Relaxed structures from a DFT study of interstitial Al in SiC (F-43m)

They can include metastable forms, forms that only their symmetry keeps from distorting, and reference structures, such as a clean host or a free molecule. Many lattices were held, and may come from another functional.

A supercell with the defect (1 Al, 32 C and 32 Si atoms, charge +3), relaxed in r2SCAN:
65
Lattice="0 8.7081 0 -8.7081 0 0 0 0 8.7081" pbc="T T T"
Si -4.354 0 0.027
Si -6.521 2.188 0.01
Si -2.201 2.202 0.024
Si -4.354 4.354 0.008
Si 0 4.354 0.027
Si -6.507 6.507 0.024
Si -2.188 6.521 0.01
Si 0 0 0.189
C -7.601 1.107 1.118
C -3.265 1.088 1.088
C -5.442 3.267 1.09
C -1.088 3.265 1.088
C -7.62 5.443 1.088
C -3.267 5.442 1.09
C -5.443 7.62 1.088
C -1.107 7.601 1.118
Si -6.504 0 2.177
Si -2.205 0 2.177
Si -4.354 2.186 2.177
Si 0 2.205 2.177
Si -6.523 4.354 2.177
Si -2.185 4.354 2.177
Si -4.354 6.523 2.177
Si 0 6.504 2.177
C -1.107 1.107 3.236
C -7.601 7.601 3.236
C -5.443 1.088 3.266
C -7.62 3.265 3.266
C -3.267 3.267 3.264
C -5.442 5.442 3.264
C -1.088 5.443 3.266
C -3.265 7.62 3.266
Si 0 0 4.165
Si -4.354 0 4.326
Si -6.507 2.202 4.33
Si -2.188 2.188 4.344
Si -4.354 4.354 4.346
Si 0 4.354 4.326
Si -6.521 6.521 4.344
Si -2.201 6.507 4.33
C -7.618 1.09 5.441
C -3.295 1.107 5.424
C -5.443 3.265 5.443
C -1.107 3.296 5.424
C -7.601 5.413 5.424
C -3.265 5.443 5.443
C -5.413 7.601 5.424
C -1.09 7.618 5.441
Si -6.342 0 6.531
Si -2.367 0 6.531
Al 0 0 6.531
Si -4.354 2.205 6.531
Si 0 2.367 6.531
Si -6.504 4.354 6.531
Si -2.205 4.354 6.531
Si 0 6.342 6.531
Si -4.354 6.504 6.531
C -5.413 1.107 7.638
C -1.09 1.09 7.621
C -7.601 3.296 7.638
C -3.265 3.265 7.619
C -5.443 5.443 7.619
C -1.107 5.413 7.638
C -7.618 7.618 7.621
C -3.295 7.601 7.638

A supercell with the defect (1 Al, 108 C and 108 Si atoms, charge +3), relaxed in r2SCAN:
217
Lattice="0 13.0622 0 -13.0622 0 0 0 0 13.0622" pbc="T T T"
Si -4.384 0.004 0.022
Si -10.87 2.192 0.014
Si -6.531 2.184 0.007
Si -2.208 2.208 0.031
Si -8.701 4.361 0.004
Si -4.362 4.362 0.007
Si -0.004 4.384 0.021
Si -10.878 6.531 0.007
Si -6.531 6.531 0.004
Si -2.184 6.531 0.007
Si -13.058 8.678 0.022
Si -8.7 8.701 0.007
Si -4.361 8.701 0.005
Si -10.854 10.854 0.031
Si -6.531 10.878 0.007
Si -2.192 10.87 0.015
Si -8.678 13.058 0.021
Si -0.001 0 0.2
C -11.954 1.108 1.124
C -7.613 1.091 1.097
C -3.266 1.084 1.089
C -9.793 3.269 1.092
C -5.442 3.267 1.09
C -1.084 3.265 1.088
C -11.971 5.449 1.097
C -7.619 5.444 1.091
C -3.267 5.442 1.09
C -9.795 7.62 1.09
C -5.444 7.618 1.091
C -1.092 7.613 1.097
C -11.978 9.796 1.089
C -7.62 9.795 1.09
C -3.27 9.793 1.092
C -9.797 11.978 1.089
C -5.449 11.97 1.097
C -1.109 11.953 1.125
Si -6.531 0 2.187
Si -2.199 0.004 2.207
Si -8.701 2.182 2.184
Si -4.362 2.184 2.185
Si -0.004 2.198 2.207
Si -10.881 4.361 2.184
Si -6.531 4.358 2.181
Si -2.184 4.362 2.185
Si -8.704 6.531 2.181
Si -4.358 6.531 2.181
Si 0 6.531 2.187
Si -10.878 8.7 2.185
Si -6.531 8.704 2.181
Si -2.182 8.701 2.184
Si -13.058 10.864 2.207
Si -8.7 10.878 2.185
Si -4.361 10.881 2.184
Si -10.864 13.058 2.207
C -9.789 1.092 3.272
C -5.443 1.089 3.266
C -1.091 1.09 3.27
C -11.971 3.274 3.272
C -7.619 3.268 3.267
C -3.267 3.267 3.265
C -9.794 5.444 3.267
C -5.443 5.443 3.266
C -1.089 5.443 3.266
C -11.973 7.619 3.266
C -7.619 7.619 3.266
C -3.268 7.618 3.267
C -9.795 9.795 3.265
C -5.444 9.794 3.267
C -1.092 9.788 3.272
C -11.972 11.972 3.27
C -7.619 11.973 3.266
C -3.274 11.97 3.272
Si -8.698 0 4.354
Si -4.364 0 4.354
Si 0 0 4.354
Si -10.878 2.184 4.353
Si -6.531 2.182 4.354
Si -2.184 2.184 4.354
Si -8.704 4.358 4.354
Si -4.358 4.358 4.354
Si 0 4.364 4.354
Si -10.88 6.531 4.354
Si -6.531 6.531 4.354
Si -2.181 6.531 4.354
Si -8.704 8.704 4.354
Si -4.358 8.704 4.354
Si 0 8.698 4.354
Si -10.878 10.879 4.354
Si -6.531 10.881 4.354
Si -2.184 10.878 4.354
C -11.972 1.091 5.438
C -7.619 1.089 5.442
C -3.274 1.091 5.436
C -9.795 3.267 5.443
C -5.444 3.268 5.441
C -1.092 3.274 5.436
C -11.973 5.443 5.442
C -7.619 5.443 5.442
C -3.268 5.444 5.442
C -9.794 7.618 5.441
C -5.443 7.619 5.442
C -1.089 7.619 5.442
C -11.971 9.789 5.436
C -7.619 9.794 5.442
C -3.267 9.795 5.443
C -9.789 11.971 5.436
C -5.443 11.973 5.442
C -1.091 11.972 5.439
Si -10.863 0.005 6.501
Si -6.531 0 6.521
Si -13.058 2.199 6.501
Si -8.7 2.185 6.523
Si -4.361 2.182 6.524
Si -10.877 4.362 6.523
Si -6.531 4.358 6.527
Si -2.181 4.361 6.524
Si -8.704 6.532 6.527
Si -4.358 6.531 6.527
Si 0 6.531 6.521
Si -10.881 8.701 6.524
Si -6.531 8.704 6.527
Si -2.184 8.701 6.523
Si -8.701 10.881 6.524
Si -4.362 10.878 6.523
Si -0.004 10.864 6.501
Si -2.198 13.058 6.501
C -9.796 1.085 7.619
C -5.449 1.092 7.612
C -1.108 1.109 7.584
C -11.978 3.266 7.619
C -7.62 3.267 7.618
C -3.269 3.269 7.616
C -9.795 5.443 7.618
C -5.444 5.444 7.617
C -1.092 5.449 7.612
C -11.971 7.613 7.612
C -7.619 7.618 7.617
C -3.267 7.62 7.618
C -9.793 9.793 7.616
C -5.442 9.795 7.618
C -1.084 9.797 7.62
C -11.954 11.954 7.584
C -7.613 11.971 7.612
C -3.266 11.978 7.62
Si 0.001 0.001 8.509
Si -8.678 0.005 8.686
Si -10.854 2.209 8.677
Si -6.53 2.184 8.701
Si -2.191 2.192 8.693
Si -13.058 4.384 8.686
Si -8.7 4.362 8.7
Si -4.361 4.361 8.703
Si -10.878 6.532 8.701
Si -6.531 6.531 8.703
Si -2.184 6.531 8.701
Si -8.701 8.701 8.703
Si -4.362 8.7 8.701
Si -0.004 8.678 8.687
Si -10.87 10.871 8.693
Si -6.531 10.879 8.701
Si -2.208 10.854 8.677
Si -4.384 13.058 8.687
C -11.971 1.091 9.794
C -7.615 1.091 9.795
C -3.301 1.108 9.777
C -9.796 3.266 9.801
C -5.449 3.274 9.794
C -1.108 3.301 9.777
C -11.972 5.447 9.795
C -7.619 5.443 9.796
C -3.274 5.449 9.794
C -9.789 7.613 9.794
C -5.443 7.619 9.796
C -1.091 7.616 9.795
C -11.954 9.761 9.777
C -7.613 9.789 9.794
C -3.266 9.796 9.801
C -9.761 11.954 9.777
C -5.447 11.972 9.795
C -1.09 11.972 9.795
Si -10.686 0.001 10.884
Si -6.531 0 10.885
Si -2.377 0 10.886
Al 0 0 10.885
Si -8.678 2.199 10.881
Si -4.384 2.198 10.889
Si 0.001 2.376 10.884
Si -10.863 4.384 10.881
Si -6.531 4.364 10.885
Si -2.198 4.384 10.889
Si -8.698 6.531 10.885
Si -4.364 6.531 10.885
Si 0 6.531 10.885
Si -10.864 8.678 10.889
Si -6.531 8.698 10.885
Si -2.199 8.678 10.881
Si -0.001 10.686 10.886
Si -8.678 10.864 10.889
Si -4.384 10.864 10.881
C -9.761 1.109 11.993
C -5.447 1.09 11.976
C -1.09 1.09 11.976
C -11.954 3.301 11.993
C -7.613 3.274 11.977
C -3.266 3.265 11.969
C -9.789 5.449 11.977
C -5.443 5.443 11.975
C -1.091 5.446 11.976
C -11.972 7.616 11.976
C -7.619 7.619 11.975
C -3.274 7.613 11.977
C -9.797 9.797 11.97
C -5.449 9.788 11.977
C -1.109 9.761 11.994
C -11.972 11.972 11.976
C -7.616 11.972 11.976
C -3.302 11.953 11.994

A supercell with the defect (1 Al, 32 C and 32 Si atoms, charge +3), relaxed in HSE06 with r2SCAN's correction to the forces for the k-mesh:
65
Lattice="0 8.6873 0 -8.6873 0 0 0 0 8.6873" pbc="T T T"
Si -4.343 0.001 0.027
Si -6.504 2.183 0.01
Si -2.195 2.197 0.023
Si -8.686 4.345 0.027
Si -4.343 4.345 0.007
Si -6.49 6.492 0.023
Si -2.181 6.506 0.01
Si -8.686 0.001 0.188
C -7.583 1.104 1.117
C -3.258 1.085 1.086
C -5.429 3.258 1.088
C -1.086 3.256 1.086
C -7.603 5.429 1.086
C -3.26 5.427 1.088
C -5.431 7.601 1.086
C -1.106 7.581 1.117
Si -6.487 0.001 2.171
Si -2.199 0.001 2.171
Si -8.686 2.2 2.171
Si -4.343 2.181 2.171
Si -6.506 4.345 2.171
Si -2.179 4.345 2.171
Si -8.686 6.489 2.171
Si -4.343 6.508 2.171
C -1.106 1.104 3.229
C -7.583 7.581 3.229
C -5.431 1.084 3.259
C -7.603 3.256 3.259
C -3.26 3.258 3.257
C -5.429 5.427 3.257
C -1.086 5.429 3.259
C -3.258 7.601 3.259
Si -8.686 0.001 4.154
Si -4.343 0.001 4.315
Si -6.491 2.197 4.319
Si -2.182 2.183 4.332
Si -8.686 4.345 4.315
Si -4.343 4.345 4.334
Si -6.504 6.506 4.332
Si -2.195 6.492 4.319
C -7.601 1.086 5.429
C -3.289 1.104 5.411
C -5.431 3.256 5.431
C -1.106 3.287 5.411
C -7.583 5.399 5.411
C -3.258 5.429 5.431
C -5.401 7.581 5.411
C -1.089 7.599 5.429
Si -6.326 0.001 6.515
Si -2.36 0.001 6.514
Al 0 0 6.516
Si -4.343 2.2 6.515
Si -8.686 2.362 6.515
Si -6.487 4.345 6.515
Si -2.199 4.345 6.515
Si -8.686 6.328 6.514
Si -4.343 6.489 6.515
C -5.401 1.104 7.622
C -1.089 1.087 7.604
C -7.583 3.287 7.622
C -3.258 3.256 7.602
C -5.431 5.429 7.602
C -1.106 5.399 7.621
C -7.601 7.599 7.604
C -3.288 7.581 7.621

A supercell with the defect (1 Al, 32 C and 32 Si atoms, charge +3), relaxed in PBEsol with r2SCAN's correction to the forces for the k-mesh:
65
Lattice="0 8.7165 0 -8.7165 0 0 0 0 8.7165" pbc="T T T"
Si -4.357 0.001 0.027
Si -6.526 2.191 0.01
Si -2.202 2.204 0.023
Si -8.716 4.359 0.027
Si -4.357 4.359 0.007
Si -6.512 6.514 0.023
Si -2.189 6.527 0.01
Si 0.001 0.001 0.19
C -7.607 1.109 1.122
C -3.269 1.088 1.09
C -5.447 3.269 1.092
C -1.09 3.267 1.09
C -7.628 5.447 1.09
C -3.271 5.445 1.092
C -5.449 7.626 1.09
C -1.112 7.605 1.122
Si -6.508 0.001 2.178
Si -2.206 0.001 2.178
Si -8.715 2.208 2.178
Si -4.357 2.189 2.178
Si -6.528 4.359 2.178
Si -2.187 4.359 2.178
Si -8.716 6.51 2.178
Si -4.357 6.53 2.178
C -1.111 1.109 3.238
C -7.607 7.606 3.238
C -5.449 1.089 3.27
C -7.628 3.268 3.27
C -3.271 3.269 3.268
C -5.447 5.445 3.268
C -1.09 5.447 3.27
C -3.269 7.626 3.27
Si -8.715 0.001 4.166
Si -4.357 0.001 4.329
Si -6.512 2.204 4.333
Si -2.189 2.191 4.346
Si -8.715 4.359 4.329
Si -4.357 4.359 4.349
Si -6.526 6.528 4.346
Si -2.202 6.514 4.333
C -7.624 1.092 5.445
C -3.301 1.109 5.428
C -5.449 3.268 5.449
C -1.111 3.299 5.428
C -7.607 5.416 5.428
C -3.269 5.447 5.449
C -5.417 7.606 5.428
C -1.094 7.623 5.446
Si -6.345 0.001 6.536
Si -2.37 0.001 6.537
Al 0 0 6.538
Si -4.357 2.208 6.536
Si -8.715 2.371 6.536
Si -6.508 4.359 6.536
Si -2.206 4.359 6.536
Si 0.001 6.347 6.537
Si -4.357 6.51 6.536
C -5.417 1.109 7.648
C -1.094 1.092 7.631
C -7.607 3.299 7.648
C -3.269 3.267 7.628
C -5.449 5.447 7.628
C -1.111 5.415 7.649
C -7.625 7.623 7.631
C -3.301 7.605 7.649
